Relaxed structures: VS2N3Br2

One point defect at a time was put into VS2N3Br2: S-on-N antisite (site 2 of 3); S vacancy (site 1 of 2); Xe interstitial. The perfect cell has 32 atoms. Its lattice was held, and the atoms relaxed.

VS2N3Br2 (P-1), relaxed in r2SCAN+D3(BJ):
{"group": "P-1", "cell": {"a": 5.928, "b": 7.419, "c": 7.989, "alpha": 89.1, "beta": 80.15, "gamma": 71.37}, "sites": [["Br", "2i", 0.2669, 0.1945, 0.2264], ["Br", "2i", 0.3295, 0.7171, 0.5628], ["N", "2i", 0.054, 0.15, 0.8668], ["N", "2i", 0.0741, 0.3763, 0.6101], ["N", "2i", 0.3425, 0.5946, 0.1854], ["S", "2i", 0.2196, 0.2056, 0.7122], ["S", "2i", 0.2301, 0.7597, 0.0674], ["V", "2i", 0.2428, 0.4889, 0.3632]]}

VS2N3Br2 (P-1), relaxed in rVV10:
{"group": "P-1", "cell": {"a": 6.008, "b": 7.248, "c": 8.097, "alpha": 89.79, "beta": 79.23, "gamma": 71.84}, "sites": [["Br", "2i", 0.2732, 0.1777, 0.2297], ["Br", "2i", 0.327, 0.7261, 0.5643], ["N", "2i", 0.0525, 0.1629, 0.8804], ["N", "2i", 0.073, 0.3783, 0.6125], ["N", "2i", 0.3464, 0.5931, 0.1831], ["S", "2i", 0.2207, 0.2143, 0.7215], ["S", "2i", 0.2343, 0.751, 0.0575], ["V", "2i", 0.243, 0.489, 0.3636]]}

A neutral S-on-N antisite (site 2 of 3) in VS2N3Br2 (P-1), 32-atom cell, spin-polarized, relaxed in r2SCAN+D3(BJ):
32
Lattice="-3.5494 7.034 -0.0933 4.5622 0.2187 -7.867 -8.3067 -7.0188 0.0915" pbc="T T T"
S -0.667 -1.562 -7.354
S -6.262 -1.502 -7.398
N 0.665 6.156 -7.008
N -1.986 -0.936 -6.702
N -0.205 -2.762 -6.436
N -5.862 -2.7 -6.446
Br 1.051 1.515 -6.227
Br -4.985 1.412 -5.816
S -0.276 5.739 -5.818
S -2.758 -1.336 -5.4
V -6.516 -3.485 -5.061
V -4.148 3.509 -5.052
N 0.284 4.5 -4.99
N -2.143 -2.581 -4.597
Br -1.958 2.149 -4.615
Br -4.405 -4.91 -4.275
Br -2.747 5.253 -3.748
Br -5.304 -1.831 -3.475
N -7.463 -4.291 -3.099
V -0.669 3.677 -3.039
V -3.265 -3.11 -2.784
S -4.586 3.037 -2.509
S -6.855 -5.475 -2.224
S -4.783 1.076 -2.032
Br -8.254 -1.312 -1.883
Br -2.348 -1.081 -1.748
N -1.292 2.923 -1.623
N -7.265 3.078 -1.414
N -7.749 -5.834 -0.975
N -5.952 0.846 -0.992
S -7.168 1.771 -0.559
S -0.833 1.809 -0.603

A neutral S-on-N antisite (site 2 of 3) in VS2N3Br2 (P-1), 32-atom cell, spin-polarized, relaxed in rVV10:
32
Lattice="-3.6694 6.9273 -0.1827 4.5603 0.236 -7.9139 -8.346 -6.7916 0.089" pbc="T T T"
S -6.376 -1.385 -7.581
S -0.743 -1.499 -7.486
N 0.537 6.013 -7.233
N -2.117 -0.91 -6.86
N -5.934 -2.536 -6.555
N -0.224 -2.649 -6.498
Br 1.014 1.41 -6.288
S -0.409 5.622 -6.006
Br -5.128 1.384 -5.909
S -2.874 -1.284 -5.518
V -4.276 3.523 -5.174
V -6.6 -3.313 -5.141
N 0.213 4.433 -5.103
Br -2.055 2.109 -4.724
N -2.183 -2.475 -4.643
Br -4.451 -4.791 -4.319
Br -2.844 5.282 -3.865
Br -5.362 -1.67 -3.513
N -7.541 -4.105 -3.145
V -0.735 3.619 -3.121
V -3.294 -2.974 -2.806
S -4.701 3.105 -2.593
S -6.868 -5.23 -2.192
Br -8.356 -1.093 -1.989
S -4.839 1.151 -1.942
Br -2.359 -0.903 -1.799
N -1.365 2.888 -1.667
N -7.427 3.124 -1.51
N -7.761 -5.541 -0.899
N -6.044 0.941 -0.915
S -0.855 1.846 -0.565
S -7.326 1.853 -0.562

A neutral S vacancy (site 1 of 2) in VS2N3Br2 (P-1), 32-atom cell, spin-polarized, relaxed in r2SCAN+D3(BJ):
31
Lattice="-3.5494 7.034 -0.0933 4.5622 0.2187 -7.867 -8.3067 -7.0188 0.0915" pbc="T T T"
S -0.69 -1.419 -7.351
S -6.362 -1.399 -7.265
N 0.565 6.239 -6.845
N -2.024 -0.889 -6.663
N -0.119 -2.626 -6.485
N -5.948 -2.615 -6.347
Br 0.921 1.618 -6.227
Br -4.961 1.496 -5.874
S -0.362 5.786 -5.658
S -2.795 -1.367 -5.38
V -4.101 3.594 -5.158
V -6.581 -3.438 -4.979
N 0.212 4.539 -4.859
N -2.108 -2.617 -4.645
Br -2.056 2.151 -4.519
Br -4.473 -4.962 -4.417
Br -2.878 5.138 -3.566
Br -5.283 -1.922 -3.322
N -7.524 -4.312 -3.04
V -3.205 -3.359 -2.852
V -0.719 3.668 -2.936
N -5.066 2.513 -2.569
S -6.931 -5.535 -2.212
N -4.398 1.793 -2.063
Br -8.322 -1.317 -1.756
N -7.284 2.687 -1.558
Br -2.356 -1.492 -1.518
N -1.341 2.876 -1.542
N -7.839 -5.946 -0.989
S -0.923 1.689 -0.592
S -7.26 1.595 -0.502

A neutral S vacancy (site 1 of 2) in VS2N3Br2 (P-1), 32-atom cell, spin-polarized, relaxed in rVV10:
31
Lattice="-3.6694 6.9273 -0.1827 4.5603 0.236 -7.9139 -8.346 -6.7916 0.089" pbc="T T T"
S -0.724 -1.394 -7.49
S -6.491 -1.314 -7.452
N 0.42 6.068 -7.076
N -2.113 -0.872 -6.853
N -0.116 -2.533 -6.523
N -6.029 -2.474 -6.448
Br 0.874 1.493 -6.259
Br -5.091 1.461 -5.955
S -0.505 5.654 -5.843
S -2.889 -1.301 -5.527
V -4.228 3.606 -5.249
V -6.67 -3.274 -5.039
N 0.135 4.464 -4.958
N -2.149 -2.496 -4.698
Br -2.158 2.104 -4.581
Br -4.512 -4.834 -4.434
Br -2.989 5.155 -3.64
Br -5.337 -1.741 -3.372
N -7.601 -4.119 -3.064
V -0.785 3.621 -2.994
V -3.225 -3.196 -2.876
N -5.201 2.59 -2.644
S -6.949 -5.289 -2.157
N -4.526 1.884 -2.096
Br -8.417 -1.071 -1.861
Br -2.406 -1.255 -1.6
N -7.422 2.768 -1.643
N -1.406 2.864 -1.554
N -7.853 -5.657 -0.889
S -7.396 1.692 -0.543
S -0.942 1.733 -0.522

A neutral Xe interstitial in VS2N3Br2 (P-1), 32-atom cell, relaxed in r2SCAN+D3(BJ):
33
Lattice="-3.5494 7.034 -0.0933 4.5622 0.2187 -7.867 -8.3067 -7.0188 0.0915" pbc="T T T"
Xe -2.601 -3.3 -7.769
S -6.365 -1.235 -7.341
N 0.536 6.368 -6.953
S -0.16 -1.238 -6.734
Br 1.067 1.883 -6.386
N -5.882 -2.357 -6.346
N 0.036 -2.688 -6.138
N -1.495 -0.589 -6.136
Br -4.782 1.268 -5.801
S -0.366 5.924 -5.74
S -2.501 -1.145 -5.057
V -6.525 -3.224 -5.007
V -4.179 3.448 -4.925
N 0.232 4.696 -4.93
Br -4.433 -4.854 -4.491
N -2.103 -2.575 -4.509
Br -1.937 2.183 -4.54
Br -2.96 5.075 -3.418
N -7.554 -4.225 -3.219
Br -5.227 -1.955 -3.238
N -5.135 2.548 -2.993
V -0.729 3.796 -3.013
S -7.151 -5.65 -2.661
V -3.133 -3.583 -2.726
S -4.54 1.318 -2.185
Br -8.428 -1.052 -2.027
N 0.129 0.799 -1.701
N -1.414 2.89 -1.722
N -7.328 2.585 -1.481
Br -2.412 -1.679 -1.434
S -1.225 1.436 -1.134
N -5.441 0.875 -0.97
S -6.846 1.46 -0.489

A neutral Xe interstitial in VS2N3Br2 (P-1), 32-atom cell, relaxed in rVV10:
33
Lattice="-3.6694 6.9273 -0.1827 4.5603 0.236 -7.9139 -8.346 -6.7916 0.089" pbc="T T T"
Xe -2.655 -3.137 -7.845
S -6.492 -1.11 -7.554
N 0.404 6.249 -7.192
S -0.182 -1.138 -6.807
N -5.96 -2.146 -6.459
Br 1.042 1.854 -6.471
N 0.034 -2.594 -6.177
N -1.548 -0.493 -6.212
Br -4.933 1.254 -5.943
S -0.491 5.854 -5.928
V -6.603 -2.992 -5.082
S -2.565 -1.056 -5.114
V -4.303 3.433 -5.031
N 0.16 4.685 -5.031
Br -4.492 -4.721 -4.559
Br -2.021 2.162 -4.642
N -2.132 -2.488 -4.536
Br -3.078 5.067 -3.494
N -7.645 -4.008 -3.288
Br -5.289 -1.784 -3.27
N -5.264 2.529 -3.074
V -0.805 3.784 -3.087
S -7.207 -5.435 -2.698
V -3.178 -3.513 -2.749
S -4.616 1.36 -2.177
Br -8.519 -0.837 -2.071
N -1.491 2.876 -1.771
N 0.101 0.782 -1.714
N -7.493 2.568 -1.556
Br -2.473 -1.576 -1.441
S -1.281 1.416 -1.149
N -5.51 0.966 -0.913
S -6.961 1.532 -0.462
